Relaxed structures: LiNbO3

One point defect at a time was put into LiNbO3: Nb vacancy; O interstitial. The perfect cell has 40 atoms. Its lattice was held, and the atoms relaxed.

A neutral Nb vacancy in LiNbO3 (R3c), 40-atom cell, spin-polarized, relaxed in PBEsol (VASP):
{"group": "R3", "cell": {"a": 10.266, "c": 13.814}, "sites": [["Li", "3a", 0, 0, 0.1764], ["Li", "3a", 0, 0, 0.7194], ["Li", "9b", 0.0115, 0.5016, 0.7184], ["Li", "9b", 0.012, 0.5012, 0.2213], ["Nb", "3a", 0, 0, 0.4978], ["Nb", "9b", 0.1566, 0.3342, 0.8341], ["Nb", "9b", 0.1648, 0.8289, 0.3353], ["O", "9b", 0.0006, 0.6858, 0.7645], ["O", "9b", 0.0165, 0.7865, 0.9428], ["O", "9b", 0.0214, 0.3489, 0.9408], ["O", "9b", 0.027, 0.1754, 0.4367], ["O", "9b", 0.1488, 0.6675, 0.9324], ["O", "9b", 0.1591, 0.1364, 0.6014], ["O", "9b", 0.1601, 0.4799, 0.4414], ["O", "9b", 0.1692, 0.0134, 0.108]]}

A neutral O interstitial in LiNbO3 (R3c), 40-atom cell, relaxed in PBEsol (VASP):
41
Lattice="-5.1328 -2.9634 4.6046 -5.1328 2.9634 -4.6046 0 -5.9268 -4.6046" pbc="T T T"
Nb -5.153 -2.917 -9.132
Nb -7.694 -4.458 -6.843
Li -5.193 -2.985 -6.091
O -3.241 -3.008 -5.517
O -6.001 -1.16 -5.483
O -6.111 -4.617 -5.44
Nb -2.588 -1.488 -4.612
Li -7.626 -4.484 -3.942
Li -2.581 -4.488 -3.854
Li -5.171 -0.051 -3.828
O -6.732 -2.778 -3.252
O -4.192 1.633 -3.258
O -6.668 -6.115 -3.161
O -9.49 -4.563 -3.221
O -4.476 -4.52 -3.164
O -1.611 -2.819 -3.24
O -4.112 -1.669 -3.185
O -7.069 -0.091 -3.111
O -1.493 -6.007 -2.998
Nb -10.234 -3.074 -2.389
Nb -5.151 -2.999 -2.293
Nb -2.587 1.471 -2.294
Li -5.126 -5.925 -1.593
Li -2.755 -1.454 -1.64
Li -7.732 -1.424 -1.555
O -3.175 -5.919 -0.918
O -6.055 -4.244 -0.884
O -8.682 -3.138 -0.927
O -3.576 -3.112 -0.886
O -5.778 -1.541 -0.893
O -3.501 0.233 -0.888
O -6.147 -7.553 -0.836
O -8.56 0.302 -0.831
O -1.247 -1.453 -0.385
Nb -2.564 -4.41 0.003
Nb -5.128 -0.037 0.03
Li -5.141 -3.012 0.752
O -4.081 -4.702 1.313
O -7.087 -3.025 1.414
O -4.18 -1.292 1.414
O -5.4 -4.209 3.153
